Relaxed structures: HfZn2

Biaxial strain was applied to HfZn2 in the (001) plane. Positive strain is tensile. The atoms and the rest of the lattice relaxed, so that the only stress is the imposed one.

HfZn2 (Fd-3m), relaxed in revPBE (GPAW):
{"group": "Fd-3m", "origin": 2, "cell": {"a": 7.4}, "sites": [["Hf", "8b", 0.125, 0.125, 0.625], ["Zn", "16c", 0, 0, 0]]}

HfZn2 (Fd-3m), -0.8% biaxial strain in the (001) plane, relaxed in PBEsol (our DFT code):
{"group": "I4_1/amd", "origin": 2, "cell": {"a": 5.073, "c": 7.278}, "sites": [["Hf", "4b", 0, 0.25, 0.375], ["Zn", "8c", 0, 0, 0]]}

HfZn2 (Fd-3m), -0.8% biaxial strain in the (001) plane, relaxed in revPBE (GPAW):
{"group": "I4_1/amd", "origin": 2, "cell": {"a": 5.191, "c": 7.446}, "sites": [["Hf", "4b", 0, 0.25, 0.375], ["Zn", "8c", 0, 0, 0]]}

HfZn2 (Fd-3m), -0.8% biaxial strain in the (001) plane, relaxed in LDA (SIESTA):
{"group": "I4_1/amd", "origin": 2, "cell": {"a": 4.98, "c": 7.143}, "sites": [["Hf", "4b", 0, 0.25, 0.375], ["Zn", "8c", 0, 0, 0]]}

HfZn2 (Fd-3m), +0.8% biaxial strain in the (001) plane, relaxed in PBEsol (our DFT code):
{"group": "I4_1/amd", "origin": 2, "cell": {"a": 5.155, "c": 7.187}, "sites": [["Hf", "4b", 0, 0.25, 0.375], ["Zn", "8c", 0, 0, 0]]}

HfZn2 (Fd-3m), +0.8% biaxial strain in the (001) plane, relaxed in revPBE (GPAW):
{"group": "I4_1/amd", "origin": 2, "cell": {"a": 5.275, "c": 7.355}, "sites": [["Hf", "4b", 0, 0.25, 0.375], ["Zn", "8c", 0, 0, 0]]}

HfZn2 (Fd-3m), +0.8% biaxial strain in the (001) plane, relaxed in LDA (SIESTA):
{"group": "I4_1/amd", "origin": 2, "cell": {"a": 5.061, "c": 7.056}, "sites": [["Hf", "4b", 0, 0.25, 0.375], ["Zn", "8c", 0, 0, 0]]}

HfZn2 (Fd-3m), +1.6% biaxial strain in the (001) plane, relaxed in PBEsol (our DFT code):
{"group": "I4_1/amd", "origin": 2, "cell": {"a": 5.196, "c": 7.143}, "sites": [["Hf", "4b", 0, 0.25, 0.375], ["Zn", "8c", 0, 0, 0]]}

HfZn2 (Fd-3m), +1.6% biaxial strain in the (001) plane, relaxed in revPBE (GPAW):
{"group": "I4_1/amd", "origin": 2, "cell": {"a": 5.317, "c": 7.311}, "sites": [["Hf", "4b", 0, 0.25, 0.375], ["Zn", "8c", 0, 0, 0]]}

HfZn2 (Fd-3m), +1.6% biaxial strain in the (001) plane, relaxed in r2SCAN (our DFT code):
{"group": "I4_1/amd", "origin": 2, "cell": {"a": 5.23, "c": 7.193}, "sites": [["Hf", "4b", 0, 0.25, 0.375], ["Zn", "8c", 0, 0, 0]]}

HfZn2 (Fd-3m), +1.6% biaxial strain in the (001) plane, relaxed in LDA (SIESTA):
{"group": "I4_1/amd", "origin": 2, "cell": {"a": 5.101, "c": 7.016}, "sites": [["Hf", "4b", 0, 0.25, 0.375], ["Zn", "8c", 0, 0, 0]]}

HfZn2 (Fd-3m), +1.6% biaxial strain in the (001) plane, other dimensions held, relaxed in PBEsol (our DFT code):
{"group": "I4_1/amd", "origin": 2, "cell": {"a": 5.196, "c": 7.232}, "sites": [["Hf", "4b", 0, 0.25, 0.375], ["Zn", "8c", 0, 0, 0]]}

HfZn2 (Fd-3m), +1.6% biaxial strain in the (001) plane, other dimensions held, relaxed in revPBE (GPAW):
{"group": "I4_1/amd", "origin": 2, "cell": {"a": 5.317, "c": 7.401}, "sites": [["Hf", "4b", 0, 0.25, 0.375], ["Zn", "8c", 0, 0, 0]]}

HfZn2 (Fd-3m), +1.6% biaxial strain in the (001) plane, other dimensions held, relaxed in LDA (SIESTA):
{"group": "I4_1/amd", "origin": 2, "cell": {"a": 5.101, "c": 7.1}, "sites": [["Hf", "4b", 0, 0.25, 0.375], ["Zn", "8c", 0, 0, 0]]}
